Relaxed structures from a DFT study of Ge (Fd-3m) with In on 0.781% of the Ge sites (3.4×10²⁰ cm⁻³); periodic array of neutral dopants, at the undoped r2SCAN lattice

They can include metastable forms, forms that only their symmetry keeps from distorting, and reference structures, such as a clean host or a free molecule. Many lattices were held, and may come from another functional.

A doped cell (127 Ge and 1 In atoms), relaxed in r2SCAN on the undoped crystal's lattice:
128
Lattice="0 11.353 11.353 11.353 0 11.353 11.353 11.353 0" pbc="T T T"
Ge 0.725 0.691 0.725
Ge 3.544 3.544 0.706
Ge 6.39 6.39 0.706
Ge 9.243 9.208 0.725
Ge 3.548 0.71 3.548
Ge 0.706 3.544 3.544
Ge 3.548 6.386 3.548
Ge 9.223 6.386 3.548
Ge 6.39 9.228 3.544
Ge 12.064 9.223 3.545
Ge 9.224 12.063 3.543
Ge 6.39 3.544 3.552
Ge 4.968 4.966 4.968
Ge 7.803 7.804 4.966
Ge 10.643 10.644 4.964
Ge 13.483 13.484 4.966
Ge 6.37 0.691 6.37
Ge 3.552 3.544 6.39
Ge 9.243 3.564 6.37
Ge 0.706 6.39 6.39
Ge 6.39 6.382 6.39
Ge 12.064 6.383 6.385
Ge 3.544 9.228 6.39
Ge 9.225 9.222 6.384
Ge 14.904 9.223 6.385
Ge 6.384 12.063 6.384
Ge 12.065 12.062 6.384
Ge 9.224 14.903 6.384
Ge 7.808 4.957 7.808
Ge 4.966 7.804 7.803
Ge 10.643 7.802 7.805
Ge 7.804 10.642 7.804
Ge 13.485 10.644 7.805
Ge 10.645 13.483 7.804
Ge 16.33 13.479 7.808
Ge 13.483 16.321 7.803
In 9.224 0.71 9.224
Ge 6.37 3.564 9.243
Ge 12.078 3.564 9.205
Ge 3.548 6.386 9.223
Ge 9.224 6.381 9.224
Ge 14.901 6.386 9.225
Ge 0.725 9.208 9.243
Ge 6.384 9.222 9.225
Ge 12.065 9.222 9.224
Ge 17.723 9.208 9.205
Ge 3.543 12.063 9.224
Ge 9.224 12.063 9.224
Ge 14.906 12.063 9.224
Ge 6.384 14.903 9.224
Ge 12.065 14.903 9.225
Ge 9.224 17.744 9.224
Ge 10.641 4.957 10.641
Ge 7.805 7.802 10.643
Ge 13.483 7.804 10.646
Ge 4.964 10.644 10.643
Ge 10.645 10.642 10.645
Ge 16.33 10.646 10.641
Ge 7.804 13.483 10.645
Ge 13.485 13.481 10.643
Ge 10.643 16.323 10.643
Ge 16.308 16.332 10.639
Ge 13.494 19.146 10.639
Ge 19.102 13.538 10.7
Ge 9.205 3.564 12.078
Ge 6.385 6.383 12.064
Ge 12.059 6.382 12.059
Ge 3.545 9.223 12.064
Ge 9.224 9.222 12.065
Ge 14.905 9.228 12.059
Ge 6.384 12.062 12.065
Ge 12.065 12.063 12.065
Ge 17.723 12.081 12.078
Ge 9.225 14.903 12.065
Ge 14.904 14.902 12.064
Ge 12.064 17.742 12.064
Ge 13.48 4.966 13.48
Ge 10.646 7.804 13.483
Ge 16.321 7.807 13.48
Ge 7.805 10.644 13.485
Ge 13.483 10.641 13.483
Ge 19.161 10.646 13.472
Ge 4.966 13.484 13.483
Ge 10.643 13.481 13.485
Ge 16.308 13.477 13.494
Ge 21.994 13.479 13.472
Ge 7.803 16.321 13.483
Ge 13.48 16.318 13.48
Ge 19.162 16.332 13.494
Ge 10.639 19.146 13.494
Ge 16.321 19.16 13.48
Ge 13.494 22 13.494
Ge 9.225 6.386 14.901
Ge 6.385 9.223 14.904
Ge 12.059 9.228 14.905
Ge 9.224 12.063 14.906
Ge 14.901 12.062 14.901
Ge 12.064 14.902 14.904
Ge 17.738 14.902 14.898
Ge 14.901 17.739 14.901
Ge 13.48 7.807 16.321
Ge 10.641 10.646 16.33
Ge 16.319 10.641 16.319
Ge 7.808 13.479 16.33
Ge 13.494 13.477 16.308
Ge 19.158 13.481 16.317
Ge 10.639 16.332 16.308
Ge 16.321 16.318 16.321
Ge 21.999 16.321 16.319
Ge 19.162 19.146 16.308
Ge 13.48 19.16 16.321
Ge 16.308 22 16.308
Ge 9.205 9.208 17.723
Ge 12.078 12.081 17.723
Ge 14.898 14.902 17.738
Ge 17.738 17.742 17.738
Ge 10.7 13.538 19.102
Ge 19.102 21.94 19.102
Ge 13.472 10.646 19.161
Ge 16.317 13.481 19.158
Ge 13.494 16.332 19.162
Ge 19.158 16.323 19.158
Ge 16.308 19.146 19.162
Ge 21.994 19.168 19.161
Ge 13.472 13.479 21.994
Ge 16.319 16.321 21.999
Ge 19.161 19.168 21.994
Ge 22.053 21.94 22.053
